Relaxed structures: Ti2N

In Ti2N, one N atom in 10 was replaced by C or P. All runs used one cell of 30 atoms, in which the atoms and the lattice relaxed.

Ti2N (I41/amd), relaxed in PBE (VASP):
{"group": "I4_1/amd", "origin": 2, "cell": {"a": 4.149, "c": 8.87}, "sites": [["N", "4a", 0, 0.25, 0.875], ["Ti", "8e", 0, 0.25, 0.1063]]}

C substituting for N in Ti2N (I41/amd), 1 in 10, relaxed in PBE (VASP):
{"group": "I-4", "cell": {"a": 9.295, "c": 8.887}, "sites": [["C", "2a", 0, 0, 0], ["N", "2c", 0, 0.5, 0.25], ["N", "8g", 0.099, 0.2998, 0.4999], ["N", "8g", 0.1003, 0.7997, 0.7499], ["Ti", "4e", 0, 0, 0.2334], ["Ti", "4f", 0, 0.5, 0.0192], ["Ti", "8g", 0.0993, 0.3001, 0.7311], ["Ti", "8g", 0.0999, 0.7989, 0.9813], ["Ti", "8g", 0.1005, 0.3002, 0.2689], ["Ti", "8g", 0.1007, 0.7997, 0.5188]]}

P substituting for N in Ti2N (I41/amd), 1 in 10, relaxed in PBE (VASP):
{"group": "I-4", "cell": {"a": 9.419, "c": 8.947}, "sites": [["N", "2c", 0, 0.5, 0.25], ["N", "8g", 0.0921, 0.2986, 0.5011], ["N", "8g", 0.1039, 0.7971, 0.7468], ["P", "2a", 0, 0, 0], ["Ti", "4e", 0, 0, 0.2535], ["Ti", "4f", 0, 0.5, 0.0206], ["Ti", "8g", 0.0962, 0.2973, 0.7323], ["Ti", "8g", 0.097, 0.2993, 0.2702], ["Ti", "8g", 0.1021, 0.8017, 0.5178], ["Ti", "8g", 0.1064, 0.7844, 0.9761]]}
